Relaxed structures: GdPdSb2

Films of GdPdSb2 were cut with (100) or (101) faces. Each has the bulk's composition, and bare surfaces. The in-plane lattice was held at the bulk's, and all atoms relaxed.

GdPdSb2 (P4/nmm), spin-polarized, relaxed in PBEsol:
{"group": "P4/nmm", "origin": 2, "cell": {"a": 4.387, "c": 9.499}, "sites": [["Gd", "2c", 0.25, 0.25, 0.7538], ["Pd", "2a", 0.25, 0.75, 0], ["Sb", "2b", 0.25, 0.75, 0.5], ["Sb", "2c", 0.25, 0.25, 0.1641]]}

The (100) surface of GdPdSb2 (P4/nmm), 8.8 Å film, spin-polarized, relaxed in PBEsol:
16
Lattice="4.3871 0 0 0 9.4995 0 0 0 19.5806" pbc="T T F"
Sb 0 1.258 6.156
Sb 2.194 4.743 6.593
Gd 0 7.286 6.68
Pd 2.194 9.464 6.756
Pd 0 0.017 8.614
Gd 2.194 2.308 8.582
Sb 0 4.789 8.604
Sb 2.194 7.856 8.817
Sb 0 1.643 10.763
Sb 2.194 4.711 10.977
Gd 0 7.192 10.999
Pd 2.194 9.482 10.966
Pd 0 0.035 12.825
Gd 2.194 2.213 12.9
Sb 0 4.757 12.988
Sb 2.194 8.241 13.425

The (101) surface of GdPdSb2 (P4/nmm), 8.0 Å film, spin-polarized, relaxed in PBEsol:
16
Lattice="10.4636 0 0 0 4.3871 0 0 0 20.2815" pbc="T T F"
Sb 8.588 0 6.362
Sb 4.143 0 7.2
Pd 9.46 2.194 7.416
Gd 6.599 2.194 8.119
Gd 1.118 0 8.212
Sb 3.46 2.194 9.044
Pd 8.636 0 9.111
Sb 10.095 2.194 9.938
Sb 6.234 0 10.343
Sb 2.405 0 11.238
Pd 7.693 2.194 11.17
Gd 4.747 2.194 12.069
Gd 9.73 0 12.162
Pd 6.869 0 12.865
Sb 1.722 2.194 13.082
Sb 7.741 2.194 13.919
